Relaxed structures: HfSnSe4

In HfSnSe4, one Sn atom in 6 was replaced by V, Ga or Nb. All runs used one cell of 36 atoms, in which the atoms and the lattice relaxed.

HfSnSe4 (P-3m1), relaxed in r2SCAN+D3(BJ) (VASP):
{"group": "P-3m1", "cell": {"a": 3.783, "c": 24.904}, "sites": [["Hf", "2c", 0, 0, 0.1239], ["Se", "2d", "1/3", "2/3", 0.1857], ["Se", "2d", "1/3", "2/3", 0.4378], ["Se", "2d", "1/3", "2/3", 0.6897], ["Se", "2d", "1/3", "2/3", 0.9378], ["Sn", "2c", 0, 0, 0.374]]}

HfSnSe4 (P-3m1), relaxed in rev-vdW-DF2 (VASP):
{"group": "P-3m1", "cell": {"a": 3.795, "c": 24.688}, "sites": [["Hf", "2c", 0, 0, 0.124], ["Se", "2d", "1/3", "2/3", 0.1871], ["Se", "2d", "1/3", "2/3", 0.4403], ["Se", "2d", "1/3", "2/3", 0.6911], ["Se", "2d", "1/3", "2/3", 0.939], ["Sn", "2c", 0, 0, 0.3746]]}

V substituting for Sn in HfSnSe4 (P-3m1), 1 in 6, spin-polarized, relaxed in rev-vdW-DF2 (VASP) (doubtful):
{"group": "P31m", "cell": {"a": 6.553, "c": 24.386}, "sites": [["Hf", "1a", 0, 0, 0.1245], ["Hf", "1a", 0, 0, 0.8737], ["Hf", "2b", "1/3", "2/3", 0.1244], ["Hf", "2b", "1/3", "2/3", 0.874], ["Se", "3c", 0, 0.2916, 0.6858], ["Se", "3c", 0, 0.333, 0.9379], ["Se", "3c", 0, 0.3334, 0.1885], ["Se", "3c", 0, 0.3338, 0.4448], ["Se", "3c", 0, 0.666, 0.8099], ["Se", "3c", 0, 0.6668, 0.0605], ["Se", "3c", 0, 0.667, 0.3115], ["Se", "3c", 0, 0.6869, 0.5608], ["Sn", "1a", 0, 0, 0.3781], ["Sn", "2b", "1/3", "2/3", 0.378], ["Sn", "2b", "1/3", "2/3", 0.6309], ["V", "1a", 0, 0, 0.61]]}

Ga substituting for Sn in HfSnSe4 (P-3m1), 1 in 6, spin-polarized, relaxed in r2SCAN+D3(BJ) (VASP):
{"group": "P31m", "cell": {"a": 6.516, "c": 24.765}, "sites": [["Ga", "1a", 0, 0, 0.6278], ["Hf", "1a", 0, 0, 0.1234], ["Hf", "1a", 0, 0, 0.8744], ["Hf", "2b", "1/3", "2/3", 0.1234], ["Hf", "2b", "1/3", "2/3", 0.8744], ["Se", "3c", 0, 0.3229, 0.6896], ["Se", "3c", 0, 0.3333, 0.9369], ["Se", "3c", 0, 0.3333, 0.1857], ["Se", "3c", 0, 0.3336, 0.4397], ["Se", "3c", 0, 0.6665, 0.8121], ["Se", "3c", 0, 0.6667, 0.0609], ["Se", "3c", 0, 0.6667, 0.3108], ["Se", "3c", 0, 0.6782, 0.5639], ["Sn", "1a", 0, 0, 0.3754], ["Sn", "2b", "1/3", "2/3", 0.3753], ["Sn", "2b", "1/3", "2/3", 0.6269]]}

Ga substituting for Sn in HfSnSe4 (P-3m1), 1 in 6, spin-polarized, relaxed in rev-vdW-DF2 (VASP):
{"group": "P31m", "cell": {"a": 6.538, "c": 24.505}, "sites": [["Ga", "1a", 0, 0, 0.6262], ["Hf", "1a", 0, 0, 0.1238], ["Hf", "1a", 0, 0, 0.874], ["Hf", "2b", "1/3", "2/3", 0.1238], ["Hf", "2b", "1/3", "2/3", 0.8741], ["Se", "3c", 0, 0.3219, 0.6898], ["Se", "3c", 0, 0.3332, 0.938], ["Se", "3c", 0, 0.3333, 0.1877], ["Se", "3c", 0, 0.334, 0.4433], ["Se", "3c", 0, 0.6665, 0.8103], ["Se", "3c", 0, 0.6667, 0.06], ["Se", "3c", 0, 0.6671, 0.3101], ["Se", "3c", 0, 0.6792, 0.5605], ["Sn", "1a", 0, 0, 0.377], ["Sn", "2b", "1/3", "2/3", 0.3767], ["Sn", "2b", "1/3", "2/3", 0.6253]]}
